Crystal record: CaAgFeF6 (P-31c)

The starting structure is that of LiCaAlF6 (P-31c), with Al replaced by Fe, and Li replaced by Ag.

Method
VASP relaxed the atoms and the lattice in PBE+U, with PBE PAW potentials (F, Ca_pv, Fe_pv, Ag), a 520 eV cutoff, Gaussian smearing of 0.05 eV, U = 5.3 eV on Fe d and 5×5×3 k-points along the computed cell's own vectors. r2SCAN was run once at that geometry, with no U, from the same starting spins. The spins are collinear and spin–orbit coupling is left out, so no moment has an orbital part. An atom's moment is the part within a sphere round it, so the atoms' moments needn't add up to the cell's. In a test, such moments on V to Ni lay typically 0.2 to 0.4 μB from measured ordered moments. In a test, a search of spin orders like the one below ended with antiparallel spins for three in four known antiferromagnets, and with parallel ones for seven in eight ferromagnets.

Computing times, on virtual CPUs of a shared server
Method | k-points | Work | Runs | Total CPU time
PBE+U (VASP) | 5×5×3 | 1 cell of 18 atoms, relaxed | 4 | 40 min
r2SCAN (VASP) | 5×5×3 | 1 cell of 18 atoms, fixed geometry | 1 | 36 min
A total includes any relaxation, mostly from another method's geometry, and further runs for band edges, spin states, other properties or references, whose cells and meshes can differ.

The PBE+U formation energy is against the pure elements, each relaxed by the same method but with no U on Fe. It includes the fitted corrections of Wang et al. (2021) that the Materials Project uses: −0.462 eV for each F and −2.256 eV for each Fe. In a test on known compounds, such values lay typically 0.05 eV per atom from measured enthalpies, and over 0.18 in one case of ten. It doesn't show whether the crystal is stable against other compounds.

Results
Net spin moment of the 18-atom cell: PBE+U gives 10.00 μB, r2SCAN gives 10.00 μB
Formation energy: PBE+U gives −2.862 eV/atom
Volume: PBE+U gives 14.93 Å³ per atom

In PBE+U the state given has parallel spins, and a gap at the computed k-points. Its spins started with sizes of 5 μB on Fe. The crystal was first relaxed from a start with parallel spins, and one other pattern of signs was then tried at that geometry. The first state is the one given. The other had antiparallel spins that cancel, and lay within 1 meV per atom of Fe of it, above or below. So small a difference leaves the true order open. The relaxation kept the symmetry of the atoms and their starting spins. Any distortions of under 0.02 Å were then averaged out.

Structure
The crystal is trigonal, P-31c (No. 163), with a = 5.684 Å, c = 9.606 Å. These and the sites are of the conventional cell, and the computed one has 18 atoms.

Element | Site | Position | Spin moment in PBE+U (μB) | Spin moment in r2SCAN (μB)
F | 12i | 0.3686, 0.0684, 0.1314 | 0.08 | 0.10
Ca | 2b | 0, 0, 0 | 0.02 | 0.02
Fe | 2d | 2/3, 1/3, 1/4 | 4.43 | 4.29
Ag | 2c | 1/3, 2/3, 1/4 | 0.01 | 0.01